Relaxed structures: CdMnSSe

Biaxial strain was applied to CdMnSSe in the (0001) plane. Positive strain is tensile. The atoms and the rest of the lattice relaxed, so that the only stress is the imposed one.

CdMnSSe (R3m), -2% biaxial strain in the (0001) plane, spin-polarized, relaxed in PBEsol:
{"group": "R3m", "cell": {"a": 3.702, "c": 19.092}, "sites": [["Cd", "3a", 0, 0, 0.0036], ["Mn", "3a", 0, 0, 0.4958], ["S", "3a", 0, 0, 0.7573], ["Se", "3a", 0, 0, 0.2433]]}

CdMnSSe (R3m), -1% biaxial strain in the (0001) plane, spin-polarized, relaxed in PBEsol:
{"group": "R3m", "cell": {"a": 3.739, "c": 18.903}, "sites": [["Cd", "3a", 0, 0, 0.0035], ["Mn", "3a", 0, 0, 0.4958], ["S", "3a", 0, 0, 0.757], ["Se", "3a", 0, 0, 0.2437]]}

CdMnSSe (R3m), +1% biaxial strain in the (0001) plane, spin-polarized, relaxed in PBEsol:
{"group": "R3m", "cell": {"a": 3.815, "c": 18.539}, "sites": [["Cd", "3a", 0, 0, 0.0034], ["Mn", "3a", 0, 0, 0.4956], ["S", "3a", 0, 0, 0.7568], ["Se", "3a", 0, 0, 0.2441]]}

CdMnSSe (R3m), +2% biaxial strain in the (0001) plane, spin-polarized, relaxed in PBEsol:
{"group": "R3m", "cell": {"a": 3.853, "c": 18.362}, "sites": [["Cd", "3a", 0, 0, 0.0034], ["Mn", "3a", 0, 0, 0.4956], ["S", "3a", 0, 0, 0.7568], ["Se", "3a", 0, 0, 0.2442]]}

CdMnSSe (R3m), +2% biaxial strain in the (0001) plane, other dimensions held, spin-polarized, relaxed in PBEsol:
{"group": "R3m", "cell": {"a": 3.853, "c": 18.719}, "sites": [["Cd", "3a", 0, 0, 0.0033], ["Mn", "3a", 0, 0, 0.4957], ["S", "3a", 0, 0, 0.7568], ["Se", "3a", 0, 0, 0.2443]]}
